Relaxed structures: CuBiCl4

In CuBiCl4, every Cu atom was replaced by Li or Ag. Each began in the structure of CuBiCl4, and the atoms and the lattice relaxed within its symmetry.

LiBiCl4 (C2/m), relaxed in PBE+D3(BJ) (GPAW):
{"group": "C2/m", "cell": {"a": 11.921, "b": 3.925, "c": 6.635, "beta": 99.76}, "sites": [["Bi", "2d", 0, 0.5, 0.5], ["Cl", "4i", 0.1169, 0.5, 0.8819], ["Cl", "4i", 0.131, 0, 0.3629], ["Li", "2a", 0, 0, 0]]}

AgBiCl4 (C2/m), relaxed in PBE+D3(BJ) (GPAW):
{"group": "C2/m", "cell": {"a": 11.774, "b": 4.036, "c": 7.041, "beta": 99.4}, "sites": [["Ag", "2a", 0, 0, 0], ["Bi", "2d", 0, 0.5, 0.5], ["Cl", "4i", 0.1189, 0.5, 0.862], ["Cl", "4i", 0.1349, 0, 0.3883]]}
